Relaxed structures: Ge2ZrTiO6

In Ge2ZrTiO6, every Ti atom was replaced by Si, Nb or Hf. Each began in the structure of Ge2ZrTiO6, and the atoms and the lattice relaxed within its symmetry.

Ge2ZrTiO6 (P4/mmm), unstable to distortion according to a learned potential, relaxed in PBEsol (VASP):
{"group": "P4/mmm", "cell": {"a": 3.993, "c": 7.893}, "sites": [["Ge", "2g", 0, 0, 0.2724], ["O", "2e", 0, 0.5, 0.5], ["O", "2f", 0, 0.5, 0], ["O", "2h", 0.5, 0.5, 0.2637], ["Ti", "1d", 0.5, 0.5, 0.5], ["Zr", "1c", 0.5, 0.5, 0]]}

Ge2ZrSiO6 (P4/mmm), unstable to distortion according to a learned potential, relaxed in PBEsol (VASP):
{"group": "P4/mmm", "cell": {"a": 3.947, "c": 7.469}, "sites": [["Ge", "2g", 0, 0, 0.2806], ["O", "2e", 0, 0.5, 0.5], ["O", "2f", 0, 0.5, 0], ["O", "2h", 0.5, 0.5, 0.2792], ["Si", "1d", 0.5, 0.5, 0.5], ["Zr", "1c", 0.5, 0.5, 0]]}

Ge2ZrHfO6 (P4/mmm), unstable to distortion according to a learned potential, relaxed in PBEsol (VASP):
{"group": "P4/mmm", "cell": {"a": 4.072, "c": 8.146}, "sites": [["Ge", "2g", 0, 0, 0.2522], ["Hf", "1d", 0.5, 0.5, 0.5], ["O", "2e", 0, 0.5, 0.5], ["O", "2f", 0, 0.5, 0], ["O", "2h", 0.5, 0.5, 0.2517], ["Zr", "1c", 0.5, 0.5, 0]]}

Ge2ZrHfO6 (P4/mmm), held on the lattice of Ge2ZrTiO6, relaxed in PBEsol (VASP):
{"group": "P4/mmm", "cell": {"a": 3.993, "c": 7.893}, "sites": [["Ge", "2g", 0, 0, 0.2513], ["Hf", "1d", 0.5, 0.5, 0.5], ["O", "2e", 0, 0.5, 0.5], ["O", "2f", 0, 0.5, 0], ["O", "2h", 0.5, 0.5, 0.2513], ["Zr", "1c", 0.5, 0.5, 0]]}
